Computed properties of CoNi3Mn4 (Im-3m)

This crystal was built from NiMn (Pm-3m) by replacing 25% of the Ni by Co in an ordered pattern.

We optimised the atoms and lattice with plane-wave r2SCAN in VASP, keeping the symmetry. For comparison we relaxed it with PBEsol (VASP) and the machine-learned potential PET-OMat-S.

Computing times, on virtual CPUs of a shared AMD EPYC server
Method | k-points | One run
r2SCAN (VASP) | 9×9×9 | not given
PBEsol (VASP) | 9×9×9 | not given
rMS-RPBEl (VASP) | 9×9×9 | not given
revTPSS (VASP) | 9×9×9 | not given
RPA@PBEsol (VASP) | n/a | not given
PET-OMat-S | n/a | under 1 s on 1 CPU
PBEsol+DMFT (w2dynamics) | 14×14×14 | 18 min on 8 CPUs
One run is the wall time to compute the 8-atom cell from scratch, at fixed geometry with those k-points, plus any analysis of its bands, orbitals and charges, which differs between methods. The RPA's time for a cell covers about twenty starts of its program, on the primitive cell and several k-meshes, which count as one run. DMFT's k-points and times are for primitive cells, which can have fewer atoms, and one run covers its bands and all the iterations of its loop.

The formation energy's elemental references include antiferromagnetic fcc Mn. Optical values are for the mean permittivity over polarisations, from direct transitions, broadened by 0.1 eV or more, and lack excitons, local fields and phonons. They have a k-mesh of their own (14×14×14), which can leave them a few per cent off. Free electrons have Gaussian fillings of 0.2 eV here, and an assumed damping of 0.1 eV. In tests on known metals, the reflectance of orange or red light was typically 5 points off, but up to 30 in coloured ones such as copper and gold. In tests on known crystals, the index and extinction at 193 nm were typically 0.1 off, and at times 0.6. The spins were started parallel, and another order may lie lower.

The crystal is cubic (Im-3m). Its primitive cell in fractional coordinates:
a, b, c = 5.034, 5.034, 5.034 Å; α, β, γ = 109.47°, 109.47°, 109.47°
Mn 0 0 0
Mn 0 0.5 0.5
Mn 0.5 0 0.5
Mn 0.5 0.5 0
Co 0.5 0 0
Ni 0.5 0.5 0.5
Ni 0 0 0.5
Ni 0 0.5 0

At 0 K, PET-OMat-S finds no imaginary vibration in a supercell of 64 atoms. Its r2SCAN energy of mixing from NiMn and CoMn in the Pm-3m structure is −42 meV/atom. The RPA's numerical error is about 5 meV per atom in a crystal with a clear gap and 15 in one without (40 in a magnetic metal), or at times three times that, so it doesn't resolve smaller differences. Its formation energies count from magnetic elements whose own energies can be 0.1 to 0.2 eV per atom off. In RPA@PBEsol (VASP), at the r2SCAN geometry and so with some strain energy, this crystal's formation energy from the elements is −0.170 eV/atom, and its energy of mixing from NiMn and CoMn in the Pm-3m structure is −19.9 meV/atom.

Formation energy (eV/atom): r2SCAN gives −0.312, PBEsol gives 0.037, PET-OMat-S gives −0.068
Spin moment per atom (μB): r2SCAN gives 2.37, PBEsol gives 2.23
Volume per atom (Å³): r2SCAN gives 12.28, PBEsol gives 11.73, PET-OMat-S gives 12.22
Reflectance at 589 nm (%): r2SCAN gives 48.6, PBEsol gives 55.2
Refractive index at 589 nm: r2SCAN gives 2.99, PBEsol gives 3.34
Extinction coefficient at 193 nm: r2SCAN gives 1.80, PBEsol gives 1.62

It has no band gap in r2SCAN, and the states at the Fermi level are mainly Ni d and Mn d. Dynamical mean-field theory (PBEsol+DMFT in w2dynamics; U = 7.3 eV and J = 0.88 eV on Co d; U = 6 eV and J = 0.76 eV on Mn d; U = 8.5 eV and J = 0.93 eV on Ni d) describes the paramagnet at 600 K. Such results depend on U and J. The paramagnet is a bad metal, in which d electrons of Mn scatter too strongly to form quasiparticles, so it has no mass enhancement. It has unscreened d moments of up to 3.6 μB.